Relaxed structures: MgCu2O3

In MgCu2O3, one Mg atom in 8 was replaced by P, Ta or Ir. All runs used one cell of 48 atoms, in which the atoms and the lattice relaxed.

P substituting for Mg in MgCu2O3 (Pmmn), 1 in 8, relaxed in r2SCAN:
{"group": "Amm2", "cell": {"a": 9.439, "b": 8.092, "c": 12.414}, "sites": [["Cu", "4c", 0.3354, 0, 0.2127], ["Cu", "4c", 0.337, 0, 0.9608], ["Cu", "4c", 0.3396, 0, 0.4651], ["Cu", "4c", 0.3506, 0, 0.7195], ["Cu", "8f", 0.1647, 0.2465, 0.5404], ["Cu", "8f", 0.1657, 0.2489, 0.2889], ["Mg", "2a", 0, 0, 0.1489], ["Mg", "2a", 0, 0, 0.4034], ["Mg", "2a", 0, 0, 0.6523], ["Mg", "4e", 0.5, 0.2479, 0.3493], ["Mg", "4e", 0.5, 0.2483, 0.0978], ["O", "2b", 0.5, 0, 0.1216], ["O", "2b", 0.5, 0, 0.3695], ["O", "2b", 0.5, 0, 0.608], ["O", "2b", 0.5, 0, 0.8658], ["O", "4c", 0.1249, 0, 0.9952], ["O", "4c", 0.1296, 0, 0.7937], ["O", "4c", 0.1469, 0, 0.276], ["O", "4c", 0.1506, 0, 0.5286], ["O", "4d", 0, 0.2176, 0.8833], ["O", "4d", 0, 0.2496, 0.1309], ["O", "8f", 0.3471, 0.2433, 0.9737], ["O", "8f", 0.3503, 0.2398, 0.7246], ["P", "2a", 0, 0, 0.8944]]}

P substituting for Mg in MgCu2O3 (Pmmn), 1 in 8, relaxed in PBEsol:
{"group": "Amm2", "cell": {"a": 9.412, "b": 8.1, "c": 12.429}, "sites": [["Cu", "4c", 0.334, 0, 0.2123], ["Cu", "4c", 0.3359, 0, 0.9604], ["Cu", "4c", 0.339, 0, 0.4654], ["Cu", "4c", 0.3511, 0, 0.7202], ["Cu", "8f", 0.1651, 0.2467, 0.5405], ["Cu", "8f", 0.1662, 0.2492, 0.2887], ["Mg", "2a", 0, 0, 0.1482], ["Mg", "2a", 0, 0, 0.4032], ["Mg", "2a", 0, 0, 0.652], ["Mg", "4e", 0.5, 0.2474, 0.3496], ["Mg", "4e", 0.5, 0.2476, 0.0981], ["O", "2b", 0.5, 0, 0.1247], ["O", "2b", 0.5, 0, 0.3721], ["O", "2b", 0.5, 0, 0.6089], ["O", "2b", 0.5, 0, 0.8682], ["O", "4c", 0.1251, 0, 0.9946], ["O", "4c", 0.1303, 0, 0.7928], ["O", "4c", 0.147, 0, 0.2752], ["O", "4c", 0.1512, 0, 0.5282], ["O", "4d", 0, 0.2178, 0.8813], ["O", "4d", 0, 0.2498, 0.1292], ["O", "8f", 0.3468, 0.242, 0.9743], ["O", "8f", 0.3503, 0.2382, 0.7252], ["P", "2a", 0, 0, 0.8934]]}

Ta substituting for Mg in MgCu2O3 (Pmmn), 1 in 8, relaxed in r2SCAN:
{"group": "Amm2", "cell": {"a": 9.484, "b": 8.163, "c": 12.625}, "sites": [["Cu", "4c", 0.3381, 0, 0.4639], ["Cu", "4c", 0.3395, 0, 0.2138], ["Cu", "4c", 0.3452, 0, 0.9671], ["Cu", "4c", 0.3457, 0, 0.7172], ["Cu", "8f", 0.1669, 0.2432, 0.283], ["Cu", "8f", 0.1686, 0.2423, 0.5438], ["Mg", "2a", 0, 0, 0.1517], ["Mg", "2a", 0, 0, 0.3999], ["Mg", "2a", 0, 0, 0.6463], ["Mg", "4e", 0.5, 0.2489, 0.351], ["Mg", "4e", 0.5, 0.2497, 0.5999], ["O", "2b", 0.5, 0, 0.1223], ["O", "2b", 0.5, 0, 0.3737], ["O", "2b", 0.5, 0, 0.6179], ["O", "2b", 0.5, 0, 0.8686], ["O", "4c", 0.1406, 0, 0.0125], ["O", "4c", 0.1466, 0, 0.7781], ["O", "4c", 0.15, 0, 0.2724], ["O", "4c", 0.1503, 0, 0.5243], ["O", "4d", 0, 0.2432, 0.8749], ["O", "4d", 0, 0.2495, 0.6287], ["O", "8f", 0.3491, 0.243, 0.9765], ["O", "8f", 0.3525, 0.2436, 0.7251], ["Ta", "2a", 0, 0, 0.8982]]}

Ta substituting for Mg in MgCu2O3 (Pmmn), 1 in 8, relaxed in PBEsol:
{"group": "Amm2", "cell": {"a": 9.452, "b": 8.167, "c": 12.643}, "sites": [["Cu", "4c", 0.3372, 0, 0.4639], ["Cu", "4c", 0.3382, 0, 0.2135], ["Cu", "4c", 0.3446, 0, 0.9675], ["Cu", "4c", 0.3454, 0, 0.7175], ["Cu", "8f", 0.1672, 0.2433, 0.2831], ["Cu", "8f", 0.1685, 0.2427, 0.5436], ["Mg", "2a", 0, 0, 0.1511], ["Mg", "2a", 0, 0, 0.3997], ["Mg", "2a", 0, 0, 0.6465], ["Mg", "4e", 0.5, 0.2487, 0.3514], ["Mg", "4e", 0.5, 0.25, 0.6], ["O", "2b", 0.5, 0, 0.1249], ["O", "2b", 0.5, 0, 0.3763], ["O", "2b", 0.5, 0, 0.6197], ["O", "2b", 0.5, 0, 0.8708], ["O", "4c", 0.1409, 0, 0.0117], ["O", "4c", 0.1475, 0, 0.7776], ["O", "4c", 0.1502, 0, 0.2719], ["O", "4c", 0.1505, 0, 0.5236], ["O", "4d", 0, 0.2431, 0.8723], ["O", "4d", 0, 0.2495, 0.627], ["O", "8f", 0.3487, 0.2418, 0.9771], ["O", "8f", 0.3522, 0.2418, 0.7257], ["Ta", "2a", 0, 0, 0.8976]]}

Ir substituting for Mg in MgCu2O3 (Pmmn), 1 in 8, spin-polarized, relaxed in r2SCAN:
{"group": "Amm2", "cell": {"a": 9.426, "b": 8.084, "c": 12.69}, "sites": [["Cu", "4c", 0.3368, 0, 0.4613], ["Cu", "4c", 0.3372, 0, 0.9596], ["Cu", "4c", 0.3374, 0, 0.211], ["Cu", "4c", 0.3389, 0, 0.7138], ["Cu", "8f", 0.1649, 0.249, 0.5413], ["Cu", "8f", 0.1652, 0.2459, 0.2892], ["Ir", "2a", 0, 0, 0.8998], ["Mg", "2a", 0, 0, 0.1533], ["Mg", "2a", 0, 0, 0.4045], ["Mg", "2a", 0, 0, 0.6496], ["Mg", "4e", 0.5, 0.2493, 0.348], ["Mg", "4e", 0.5, 0.25, 0.5985], ["O", "2b", 0.5, 0, 0.1215], ["O", "2b", 0.5, 0, 0.3724], ["O", "2b", 0.5, 0, 0.6211], ["O", "2b", 0.5, 0, 0.8704], ["O", "4c", 0.1449, 0, 0.7741], ["O", "4c", 0.1462, 0, 0.0198], ["O", "4c", 0.1509, 0, 0.2735], ["O", "4c", 0.1536, 0, 0.5277], ["O", "4d", 0, 0.2488, 0.1275], ["O", "4d", 0, 0.249, 0.3806], ["O", "8f", 0.3476, 0.248, 0.9743], ["O", "8f", 0.3508, 0.2483, 0.7243]]}

Ir substituting for Mg in MgCu2O3 (Pmmn), 1 in 8, spin-polarized, relaxed in PBEsol (doubtful):
{"group": "Amm2", "cell": {"a": 9.392, "b": 8.094, "c": 12.696}, "sites": [["Cu", "4c", 0.3365, 0, 0.463], ["Cu", "4c", 0.3378, 0, 0.2127], ["Cu", "4c", 0.3387, 0, 0.9611], ["Cu", "4c", 0.3426, 0, 0.7171], ["Cu", "8f", 0.1645, 0.2454, 0.2866], ["Cu", "8f", 0.1661, 0.2485, 0.5419], ["Ir", "2a", 0, 0, 0.8983], ["Mg", "2a", 0, 0, 0.1529], ["Mg", "2a", 0, 0, 0.4045], ["Mg", "2a", 0, 0, 0.6492], ["Mg", "4e", 0.5, 0.2484, 0.349], ["Mg", "4e", 0.5, 0.2497, 0.0983], ["O", "2b", 0.5, 0, 0.1241], ["O", "2b", 0.5, 0, 0.3758], ["O", "2b", 0.5, 0, 0.6217], ["O", "2b", 0.5, 0, 0.8718], ["O", "4c", 0.1445, 0, 0.0165], ["O", "4c", 0.1457, 0, 0.7741], ["O", "4c", 0.151, 0, 0.2756], ["O", "4c", 0.1521, 0, 0.5265], ["O", "4d", 0, 0.2458, 0.8753], ["O", "4d", 0, 0.2481, 0.1257], ["O", "8f", 0.347, 0.2454, 0.9747], ["O", "8f", 0.3497, 0.2455, 0.7248]]}
